ZnPbSe2 (P4mm)

This crystal was built from CdSnS2 (P4mm; itself made from SnO by substitution) by replacing Cd by Zn, then replacing Sn by Pb, then replacing S by Se.

Method
The geometry is from r2SCAN (VASP, 520 eV cutoff) under symmetry constraints. Values from the machine-learned potential MACE-MPA-0 follow a separate relaxation.

Computing times, on virtual CPUs of a shared server
Method | k-points | One run
r2SCAN (VASP) | 8×8×10 | not given
r2SCAN (GPAW) | 8×8×10 | 2.3 min on 4 CPUs
SCAN (GPAW) | 8×8×10 | 3 min on 4 CPUs
HSE06 (VASP) | 4×4×6 | not given
MACE-MPA-0 | n/a | under 1 s on 1 CPU
One run is the wall time to compute the 4-atom cell from scratch, at fixed geometry with those k-points, plus any analysis of its bands, orbitals and charges, which differs between methods.

A machine-learned potential finds that this structure, once disturbed, distorts and gains at least 205 meV per atom. The density of states is a broadened average over interpolated bands, and can be 20% or more from the value at the Fermi level itself. The Fermi velocity is from interpolated bands, which at times puts it 10 to 20% too low.

Structure
Tetragonal, P4mm (No. 99), with a = 5.079 Å, c = 4.127 Å
Se 2c (0, 1/2, 0.907)
Zn 1b (1/2, 1/2, 0.888)
Pb 1a (0, 0, 0.298)

Stability
At 0 K, MACE-MPA-0 finds almost no stiffness against one strain.

Properties
Property | r2SCAN | MACE-MPA-0
Formation energy (eV/atom) | −0.404 | −0.358
Volume per atom (Å³) | 26.61 | 29.22
Density of states at E_F (states/eV per atom) | 0.19 | n/a
Mean Fermi velocity (10⁵ m/s) | 5.1 | n/a

It has no band gap in r2SCAN, and the states at the Fermi level are mainly Se p.